Relaxed structures: Ba2Pt3PdGa4

One point defect at a time was put into Ba2Pt3PdGa4: Pd-on-Ga antisite (site 1 of 3); Ga vacancy (site 2 of 3); Pt-on-Ga antisite (site 2 of 3). The perfect cell has 30 atoms. Its lattice was held, and the atoms relaxed.

Ba2Pt3PdGa4 (C222), relaxed in r2SCAN:
{"group": "C222", "cell": {"a": 6.345, "b": 6.365, "c": 10.415}, "sites": [["Ba", "4k", 0.25, 0.25, 0.2468], ["Ga", "2c", 0, 0.5, 0.5], ["Ga", "2d", 0, 0, 0.5], ["Ga", "4k", 0.25, 0.25, 0.8824], ["Pd", "2a", 0, 0, 0], ["Pt", "2b", 0, 0.5, 0], ["Pt", "4k", 0.25, 0.25, 0.6249]]}

Ba2Pt3PdGa4 (C222), relaxed in PBEsol:
{"group": "C222", "cell": {"a": 6.275, "b": 6.301, "c": 10.343}, "sites": [["Ba", "4k", 0.25, 0.25, 0.2466], ["Ga", "2c", 0, 0.5, 0.5], ["Ga", "2d", 0, 0, 0.5], ["Ga", "4k", 0.25, 0.25, 0.8801], ["Pd", "2a", 0, 0, 0], ["Pt", "2b", 0, 0.5, 0], ["Pt", "4k", 0.25, 0.25, 0.6263]]}

A neutral Pd-on-Ga antisite (site 1 of 3) in Ba2Pt3PdGa4 (C222), 30-atom cell, relaxed in r2SCAN:
{"group": "C222", "cell": {"a": 6.365, "b": 19.035, "c": 10.415}, "sites": [["Ba", "4k", 0.25, 0.25, 0.7527], ["Ba", "8l", 0.2434, 0.0814, 0.25], ["Ga", "2c", 0, 0.5, 0.5], ["Ga", "4h", 0, 0.1627, 0.5], ["Ga", "4h", 0, 0.332, 0.5], ["Ga", "4k", 0.25, 0.25, 0.1192], ["Ga", "8l", 0.2461, 0.416, 0.8835], ["Pd", "2b", 0, 0.5, 0], ["Pd", "2d", 0, 0, 0.5], ["Pd", "4g", 0, 0.1665, 0], ["Pt", "2a", 0, 0, 0], ["Pt", "4g", 0, 0.3321, 0], ["Pt", "4k", 0.25, 0.25, 0.3755], ["Pt", "8l", 0.2343, 0.4126, 0.6305]]}

A neutral Pd-on-Ga antisite (site 1 of 3) in Ba2Pt3PdGa4 (C222), 30-atom cell, relaxed in PBEsol:
{"group": "C222", "cell": {"a": 6.301, "b": 18.826, "c": 10.343}, "sites": [["Ba", "4k", 0.25, 0.25, 0.7524], ["Ba", "8l", 0.2439, 0.0813, 0.2495], ["Ga", "2c", 0, 0.5, 0.5], ["Ga", "4h", 0, 0.1621, 0.5], ["Ga", "4h", 0, 0.3322, 0.5], ["Ga", "4k", 0.25, 0.25, 0.1221], ["Ga", "8l", 0.2464, 0.4158, 0.8819], ["Pd", "2b", 0, 0.5, 0], ["Pd", "2d", 0, 0, 0.5], ["Pd", "4g", 0, 0.167, 0], ["Pt", "2a", 0, 0, 0], ["Pt", "4g", 0, 0.3317, 0], ["Pt", "4k", 0.25, 0.25, 0.375], ["Pt", "8l", 0.2352, 0.4132, 0.6317]]}

A neutral Ga vacancy (site 2 of 3) in Ba2Pt3PdGa4 (C222), 30-atom cell, relaxed in r2SCAN:
{"group": "C222", "cell": {"a": 6.365, "b": 19.035, "c": 10.415}, "sites": [["Ba", "4k", 0.25, 0.25, 0.2462], ["Ba", "8l", 0.2398, 0.0802, 0.7457], ["Ga", "2c", 0, 0.5, 0.5], ["Ga", "4h", 0, 0.1641, 0.5], ["Ga", "4h", 0, 0.3309, 0.5], ["Ga", "4k", 0.25, 0.25, 0.8812], ["Ga", "8l", 0.2469, 0.4164, 0.1152], ["Pd", "2a", 0, 0, 0], ["Pd", "4g", 0, 0.3329, 0], ["Pt", "2b", 0, 0.5, 0], ["Pt", "4g", 0, 0.1669, 0], ["Pt", "4k", 0.25, 0.25, 0.6262], ["Pt", "8l", 0.233, 0.4117, 0.3695]]}

A neutral Ga vacancy (site 2 of 3) in Ba2Pt3PdGa4 (C222), 30-atom cell, relaxed in PBEsol:
{"group": "C222", "cell": {"a": 6.301, "b": 18.826, "c": 10.343}, "sites": [["Ba", "4k", 0.25, 0.25, 0.2468], ["Ba", "8l", 0.2409, 0.0803, 0.7465], ["Ga", "2c", 0, 0.5, 0.5], ["Ga", "4h", 0, 0.1635, 0.5], ["Ga", "4h", 0, 0.3314, 0.5], ["Ga", "4k", 0.25, 0.25, 0.8788], ["Ga", "8l", 0.2473, 0.4163, 0.1175], ["Pd", "2a", 0, 0, 0], ["Pd", "4g", 0, 0.3326, 0], ["Pt", "2b", 0, 0.5, 0], ["Pt", "4g", 0, 0.167, 0], ["Pt", "4k", 0.25, 0.25, 0.6266], ["Pt", "8l", 0.2356, 0.4127, 0.3691]]}

A neutral Pt-on-Ga antisite (site 2 of 3) in Ba2Pt3PdGa4 (C222), 30-atom cell, relaxed in r2SCAN:
{"group": "C222", "cell": {"a": 6.365, "b": 19.035, "c": 10.415}, "sites": [["Ba", "4k", 0.25, 0.25, 0.2487], ["Ba", "8l", 0.2443, 0.0815, 0.7501], ["Ga", "2c", 0, 0.5, 0.5], ["Ga", "4h", 0, 0.1631, 0.5], ["Ga", "4h", 0, 0.3328, 0.5], ["Ga", "4k", 0.25, 0.25, 0.8801], ["Ga", "8l", 0.246, 0.4156, 0.117], ["Pd", "2a", 0, 0, 0], ["Pd", "4g", 0, 0.3316, 0], ["Pt", "2b", 0, 0.5, 0], ["Pt", "2d", 0, 0, 0.5], ["Pt", "4g", 0, 0.167, 0], ["Pt", "4k", 0.25, 0.25, 0.623], ["Pt", "8l", 0.2358, 0.4132, 0.3701]]}

A neutral Pt-on-Ga antisite (site 2 of 3) in Ba2Pt3PdGa4 (C222), 30-atom cell, relaxed in PBEsol:
{"group": "C222", "cell": {"a": 6.301, "b": 18.826, "c": 10.343}, "sites": [["Ba", "4k", 0.25, 0.25, 0.2488], ["Ba", "8l", 0.2447, 0.0815, 0.7506], ["Ga", "2c", 0, 0.5, 0.5], ["Ga", "4h", 0, 0.1626, 0.5], ["Ga", "4h", 0, 0.3328, 0.5], ["Ga", "4k", 0.25, 0.25, 0.8772], ["Ga", "8l", 0.2463, 0.4154, 0.1185], ["Pd", "2a", 0, 0, 0], ["Pd", "4g", 0, 0.3312, 0], ["Pt", "2b", 0, 0.5, 0], ["Pt", "2d", 0, 0, 0.5], ["Pt", "4g", 0, 0.1674, 0], ["Pt", "4k", 0.25, 0.25, 0.6239], ["Pt", "8l", 0.2366, 0.4137, 0.3687]]}
